Relaxed structures: NiCuAl2

In NiCuAl2, every Cu atom was replaced by Ru or Rh. Each began in the structure of NiCuAl2, and the atoms and the lattice relaxed within its symmetry.

NiCuAl2 (P4/mmm), relaxed in LDA (Quantum ESPRESSO):
{"group": "P4/mmm", "cell": {"a": 2.856, "c": 5.824}, "sites": [["Al", "2h", 0.5, 0.5, 0.239], ["Cu", "1b", 0, 0, 0.5], ["Ni", "1a", 0, 0, 0]]}

NiCuAl2 (P4/mmm), relaxed in r2SCAN (VASP):
{"group": "P4/mmm", "cell": {"a": 2.885, "c": 5.891}, "sites": [["Al", "2h", 0.5, 0.5, 0.2385], ["Cu", "1b", 0, 0, 0.5], ["Ni", "1a", 0, 0, 0]]}

NiCuAl2 (P4/mmm), relaxed in PW91 (SIESTA):
{"group": "P4/mmm", "cell": {"a": 2.918, "c": 5.983}, "sites": [["Al", "2h", 0.5, 0.5, 0.238], ["Cu", "1b", 0, 0, 0.5], ["Ni", "1a", 0, 0, 0]]}

NiRuAl2 (P4/mmm), relaxed in PBEsol (VASP):
{"group": "P4/mmm", "cell": {"a": 2.972, "c": 5.677}, "sites": [["Al", "2h", 0.5, 0.5, 0.2494], ["Ni", "1a", 0, 0, 0], ["Ru", "1b", 0, 0, 0.5]]}

NiRuAl2 (P4/mmm), relaxed in PW91 (SIESTA):
{"group": "P4/mmm", "cell": {"a": 3.008, "c": 5.741}, "sites": [["Al", "2h", 0.5, 0.5, 0.2492], ["Ni", "1a", 0, 0, 0], ["Ru", "1b", 0, 0, 0.5]]}

NiRhAl2 (P4/mmm), relaxed in PBEsol (VASP):
{"group": "P4/mmm", "cell": {"a": 2.931, "c": 5.813}, "sites": [["Al", "2h", 0.5, 0.5, 0.2393], ["Ni", "1a", 0, 0, 0], ["Rh", "1b", 0, 0, 0.5]]}

NiRhAl2 (P4/mmm), relaxed in LDA (Quantum ESPRESSO):
{"group": "P4/mmm", "cell": {"a": 2.908, "c": 5.753}, "sites": [["Al", "2h", 0.5, 0.5, 0.2386], ["Ni", "1a", 0, 0, 0], ["Rh", "1b", 0, 0, 0.5]]}

NiRhAl2 (P4/mmm), relaxed in PW91 (SIESTA):
{"group": "P4/mmm", "cell": {"a": 2.966, "c": 5.892}, "sites": [["Al", "2h", 0.5, 0.5, 0.239], ["Ni", "1a", 0, 0, 0], ["Rh", "1b", 0, 0, 0.5]]}
